Computed properties of ThGa12 (Fm-3m)

This crystal was built from ThB12 (Fm-3m) by replacing B by Ga.

Structure relaxed by r2SCAN in our DFT code. Relaxed separately: PBEsol (our DFT code), the machine-learned potential PET-OMat-S and AM05 (VASP).

Computing times, on virtual CPUs of a shared Intel Xeon (Granite Rapids) server
Method | k-points | One run
r2SCAN (our DFT code) | 6×6×6 | 2.3 min on 1 CPU
r2SCAN (VASP) | 6×6×6 | not given
PBEsol (our DFT code) | 6×6×6 | 60 s on 1 CPU
AM05 (VASP) | 6×6×6 | not given
r2SCAN+SOC (our DFT code) | 6×6×6 | 2.5 min on 6 CPUs
PET-OMat-S | n/a | 1 s on 1 CPU
One run is the wall time to compute the 13-atom cell from scratch, at fixed geometry with those k-points, plus any analysis of its bands, orbitals and charges, which differs between methods.

A machine-learned potential finds that this structure, once disturbed, distorts and gains at least 223 meV per atom. The density of states is a broadened average over interpolated bands, and can be 20% or more from the value at the Fermi level itself.

data_ThGa12
_symmetry_space_group_name_H-M 'Fm-3m'
_symmetry_Int_Tables_number 225
_cell_length_a 10.459
_cell_length_b 10.459
_cell_length_c 10.459
_cell_angle_alpha 90
_cell_angle_beta 90
_cell_angle_gamma 90
loop_
_atom_site_label
_atom_site_fract_x
_atom_site_fract_y
_atom_site_fract_z
Ga1 0 0.1709 0.3291
Th1 0 0 0

Property | Method and value
Formation energy (eV/atom) | r2SCAN gives 0.025, PBEsol gives 0.081, PET-OMat-S gives 0.106, AM05 gives 0.079
Volume per atom (Å³) | r2SCAN gives 22.00, PBEsol gives 21.81, PET-OMat-S gives 23.07, AM05 gives 21.84
Bulk modulus (GPa) | PBEsol gives 63
Density of states within 0.4 eV of E_F (states/eV per atom) | r2SCAN gives 0.34, PBEsol gives 0.39, AM05 gives 0.37
Shear modulus (GPa) | PBEsol gives 22
Highest phonon at Γ (cm⁻¹) | PBEsol gives 322, PET-OMat-S gives 297

It has no band gap in r2SCAN, and the states at the Fermi level are mainly Ga p and Th f.

At 0 K, PBEsol finds it unstable, with imaginary vibration at the zone centre (down to 73i cm⁻¹). In r2SCAN it is unstable against its elements.